Zr6VNiO2 (Amm2)

This crystal was derived from Zr3NiO (Cmcm) by replacing 50% of the Ni by V in an ordered pattern.

r2SCAN: meta-GGA DFT (VASP), gave the structure
HSE06: hybrid DFT (VASP), at the r2SCAN geometry
PBEsol: plane-wave DFT (VASP), relaxed for itself
EV93: DFT with a GGA for band gaps (VASP), at the r2SCAN geometry

Computing times, on virtual CPUs of a shared Intel Xeon server
Method | k-points | One run
r2SCAN (VASP) | 10×10×4 | not given
r2SCAN (GPAW) | 10×10×4 | 59 min on 8 CPUs
PBEsol (VASP) | 10×10×4 | not given
EV93 (VASP) | 10×10×4 | not given
HSE06 (VASP) | 5×5×2 | not given
PBEsol+DMFT (w2dynamics) | 12×12×4 | not given
One run is the wall time to compute the 10-atom cell from scratch, at fixed geometry with those k-points, plus any analysis of its bands, orbitals and charges, which differs between methods. DMFT's k-points and times are for primitive cells, which can have fewer atoms, and one run covers its bands and all the iterations of its loop.

r2SCAN tends to overstate a metal's moments. EV93 is Engel and Vosko's GGA, whose exchange was fitted to atoms' potentials and not to energies. The density of states is a broadened average over interpolated bands, and can be 20% or more from the value at the Fermi level itself. The spins were started parallel, and another order may lie lower.

The crystal is orthorhombic (Amm2). Its primitive cell in extended XYZ format, in Å:
10
Lattice="1.6627 -5.6862 0 1.6627 5.6862 0 0 0 8.7878" pbc="T T T"
O 1.663 -5.667 8.728
O 1.663 -5.667 4.454
V 1.663 2.769 2.197
Ni 1.663 -2.811 6.591
Zr 1.663 -5.092 2.197
Zr 1.663 4.976 6.591
Zr 1.663 -1.512 0.495
Zr 1.663 1.571 8.258
Zr 1.663 1.571 4.924
Zr 1.663 -1.512 3.899

Method | Formation energy (eV/atom) | Spin moment per atom (μB) | Volume per atom (Å³) | Density of states within 0.4 eV of E_F (states/eV per atom)
r2SCAN | −1.288 | 0.15 | 16.62 | 0.66
HSE06 | n/a | 0.22 | n/a | n/a
PBEsol | −1.228 | 0.05 | 16.05 | 0.83
EV93 | n/a | 0.13 | n/a | 0.77

It has no band gap in r2SCAN. The machine-learned potential SevenNet-0 has no result, as it relaxes the crystal to another structure. Dynamical mean-field theory (PBEsol+DMFT in w2dynamics; U = 8.9 eV and J = 0.93 eV on Ni d; U = 5.8 eV and J = 0.64 eV on V d; a static U of 8 eV on O p) describes the paramagnet at 600 K. Such results depend on U and J, and some true Mott insulators stay metals. The paramagnet is a metal whose quasiparticles are damped, so its mass enhancement is rough. It has a mass enhancement of 1.4 and unscreened d moments of up to 1.0 μB.

Its r2SCAN energy of mixing from Zr3NiO and Zr3VO in the Cmcm structure is +8 meV/atom.